Pb2Mg2S3Se (R3m)

This crystal was modelled from Pb2Zn2S3Se (R3m; itself made from Pb4S3Se by substitution) by replacing Zn by Mg.

We optimised the atoms and lattice with plane-wave PBEsol in VASP, keeping the symmetry. We then ran G0W0@r2SCAN (VASP) on the result. For comparison we relaxed it with the machine-learned potential MACE-MPA-0+D3(BJ).

Computing times, on virtual CPUs of a shared Intel Xeon server
Method | k-points | One run
PBEsol (VASP) | 8×8×8 | 3 min on 1 CPU
r2SCAN (VASP) | 8×8×8 | 7.5 min on 2 CPUs
HSE06 (VASP) | 4×4×4 | 5.5 min on 16 CPUs
G0W0@r2SCAN (VASP) | 4×4×4 | 26 min on 16 CPUs
evGW@r2SCAN (VASP) | 3×3×3 | 24 min on 16 CPUs
MACE-MPA-0+D3(BJ) | n/a | under 1 s on 1 CPU
One run is the wall time to compute the 8-atom cell from scratch, at fixed geometry with those k-points, plus any analysis of its bands, orbitals and charges, which differs between methods.

The G0W0@r2SCAN gap is rough, as its basis and k-mesh aren't fully converged. Spin-orbit coupling is left out of the properties listed below, though the crystal holds Pb. The formation energy's elemental references include the S8 molecule.

Trigonal, R3m (No. 160, hexagonal axes), with a = 3.941 Å, c = 39.592 Å
S 3a (0, 0, 0.2420), 3a (0, 0, 0.5057), 3a (0, 0, 0.7451)
Mg 3a (0, 0, 0.8747), 3a (0, 0, 0.3778)
Se 3a (0, 0, 0.0057)
Pb 3a (0, 0, 0.1261), 3a (0, 0, 0.6229)

Property | Method and value
Band gap (eV) | PBEsol gives 0.69, G0W0@r2SCAN gives 1.39
Formation energy (eV/atom) | PBEsol gives −0.935, MACE-MPA-0+D3(BJ) gives −1.024
Volume per atom (Å³) | PBEsol gives 22.19, MACE-MPA-0+D3(BJ) gives 22.17
Bulk modulus (GPa) | MACE-MPA-0+D3(BJ) gives 63
Harmonic-mean electron mass (m_e) | PBEsol gives 0.282

In PBEsol the gap is indirect; the valence edge is mainly S p and Pb s. evGW@r2SCAN tends to overestimate gaps. The self-consistent evGW@r2SCAN in the program VASP gives a band gap of 1.50 eV.

At 0 K, MACE-MPA-0+D3(BJ) finds no imaginary vibration in a supercell of 32 atoms.